Relaxed structures: Mg2HgZnS4

In Mg2HgZnS4, one Zn atom in 5 was replaced by Sb or Au. All runs used one cell of 40 atoms, in which the atoms and the lattice relaxed.

Sb substituting for Zn in Mg2HgZnS4 (I-42m), 1 in 5, spin-polarized, relaxed in r2SCAN:
{"group": "I-4", "cell": {"a": 12.955, "c": 11.075}, "sites": [["Hg", "2a", 0, 0, 0], ["Hg", "8g", 0.0998, 0.319, 0.5085], ["Mg", "2c", 0, 0.5, 0.25], ["Mg", "2d", 0, 0.5, 0.75], ["Mg", "8g", 0.1006, 0.7958, 0.2485], ["Mg", "8g", 0.1022, 0.7991, 0.7532], ["S", "8g", 0.0304, 0.6545, 0.1257], ["S", "8g", 0.0541, 0.1582, 0.8703], ["S", "8g", 0.0543, 0.1644, 0.3688], ["S", "8g", 0.0646, 0.6456, 0.6304], ["S", "8g", 0.2426, 0.2531, 0.1236], ["Sb", "2b", 0, 0, 0.5], ["Zn", "8g", 0.1042, 0.296, 0.9967]]}

Sb substituting for Zn in Mg2HgZnS4 (I-42m), 1 in 5, spin-polarized, relaxed in PBEsol:
{"group": "I-4", "cell": {"a": 12.882, "c": 11.038}, "sites": [["Hg", "2a", 0, 0, 0], ["Hg", "8g", 0.0997, 0.3185, 0.5074], ["Mg", "2c", 0, 0.5, 0.25], ["Mg", "2d", 0, 0.5, 0.75], ["Mg", "8g", 0.1012, 0.7959, 0.248], ["Mg", "8g", 0.1015, 0.7988, 0.7538], ["S", "8g", 0.0304, 0.6546, 0.125], ["S", "8g", 0.0541, 0.1639, 0.369], ["S", "8g", 0.0542, 0.158, 0.8722], ["S", "8g", 0.0642, 0.6458, 0.629], ["S", "8g", 0.2434, 0.2527, 0.1226], ["Sb", "2b", 0, 0, 0.5], ["Zn", "8g", 0.1046, 0.2961, 0.997]]}

Au substituting for Zn in Mg2HgZnS4 (I-42m), 1 in 5, spin-polarized, relaxed in r2SCAN:
{"group": "I-4", "cell": {"a": 12.729, "c": 11.236}, "sites": [["Au", "2b", 0, 0, 0.5], ["Hg", "2a", 0, 0, 0], ["Hg", "8g", 0.098, 0.2987, 0.4976], ["Mg", "2c", 0, 0.5, 0.25], ["Mg", "2d", 0, 0.5, 0.75], ["Mg", "8g", 0.0999, 0.7974, 0.7543], ["Mg", "8g", 0.1017, 0.7991, 0.2463], ["S", "8g", 0.0389, 0.6525, 0.125], ["S", "8g", 0.0487, 0.1447, 0.364], ["S", "8g", 0.0538, 0.1613, 0.8761], ["S", "8g", 0.06, 0.6469, 0.6263], ["S", "8g", 0.242, 0.2546, 0.1242], ["Zn", "8g", 0.1012, 0.301, 0.0006]]}

Au substituting for Zn in Mg2HgZnS4 (I-42m), 1 in 5, spin-polarized, relaxed in PBEsol:
{"group": "I-4", "cell": {"a": 12.672, "c": 11.167}, "sites": [["Au", "2b", 0, 0, 0.5], ["Hg", "2a", 0, 0, 0], ["Hg", "8g", 0.0985, 0.3001, 0.4975], ["Mg", "2c", 0, 0.5, 0.25], ["Mg", "2d", 0, 0.5, 0.75], ["Mg", "8g", 0.0999, 0.7978, 0.7535], ["Mg", "8g", 0.1015, 0.7992, 0.2472], ["S", "8g", 0.0384, 0.6529, 0.1243], ["S", "8g", 0.0488, 0.1453, 0.3668], ["S", "8g", 0.0537, 0.1606, 0.8767], ["S", "8g", 0.0598, 0.6468, 0.625], ["S", "8g", 0.2423, 0.254, 0.1231], ["Zn", "8g", 0.1015, 0.3005, 0.0003]]}
